CaFeO2Br (C2/m)

This crystal was built from CaFeO2Cl (C2/m) by replacing Cl by Br.

Method
VASP relaxed the cell in r2SCAN, with PBE PAW potentials (O, Ca_sv, Fe, Br), a 520 eV cutoff, Gaussian smearing of 0.1 eV. That geometry also served for the hybrid HSE06 (VASP). A copy was also relaxed with PBEsol (VASP) and the machine-learned potential CHGNet 0.3.0.

Computing times, on virtual CPUs of a shared Intel Xeon server
Method | k-points | One run
r2SCAN (VASP) | 9×9×4 | not given
r2SCAN (GPAW) | 9×9×4 | 19 min on 8 CPUs
PBEsol (VASP) | 9×9×4 | not given
HSE06 (VASP) | 5×5×2 | not given
CHGNet 0.3.0 | n/a | under 1 s on 1 CPU
PBEsol+DMFT (w2dynamics) | 10×10×4 | not given
One run is the wall time to compute the 10-atom cell from scratch, at fixed geometry with those k-points, plus any analysis of its bands, orbitals and charges, which differs between methods. DMFT's k-points and times are for primitive cells, which can have fewer atoms, and one run covers its bands and all the iterations of its loop.

The formation energy's elemental references include the Br2 molecule. The density of states is a broadened average over interpolated bands, and can be 20% or more from the value at the Fermi level itself. The spins were started parallel, and another order may lie lower.

Properties
Property | Method and value
Band gap (eV) | r2SCAN gives 0.84, HSE06 gives 2.81, PBEsol gives 0.00
Formation energy (eV/atom) | r2SCAN gives −2.232, PBEsol gives −1.916
Spin moment per atom (μB) | r2SCAN gives 1.00, HSE06 gives 1.00, PBEsol gives 0.78
Volume per atom (Å³) | r2SCAN gives 17.34, PBEsol gives 16.60, CHGNet 0.3.0 gives 17.93
Bulk modulus (GPa) | CHGNet 0.3.0 gives 48
Density of states within 0.4 eV of E_F (states/eV per atom) | PBEsol gives 0.41

In r2SCAN the valence edge is mainly O p and Fe d; the conduction edge is mainly Fe d. Dynamical mean-field theory (PBEsol+DMFT in w2dynamics; U = 7.2 eV and J = 0.82 eV on Fe d; a static U of 3 eV on Br p and 8 eV on O p) describes the paramagnet at 600 K. Such results depend on U and J, and a gap is typically 0.6 eV off. The paramagnet is an insulator, whose states are 43% Fe d just below the gap and 93% just above. It has a gap of about 4.1 eV and unscreened d moments of up to 4.7 μB.

Stability
At 0 K, CHGNet 0.3.0 finds no imaginary vibration in a supercell of 40 atoms.

Structure
The crystal is monoclinic (C2/m). Its primitive cell in extended XYZ format, in Å:
10
Lattice="5.1023 -1.9278 -0.0008 5.1023 1.9278 -0.0008 -2.0794 0 8.8152" pbc="T T T"
O 1.773 0 0.487
O 6.353 0 8.327
O 3.118 0 7.455
O 5.007 0 1.359
Br 0.356 0 5.533
Br 7.769 0 3.28
Ca 0.489 0 2.472
Ca 7.637 0 6.342
Fe 3.687 0 0.016
Fe 4.438 0 8.798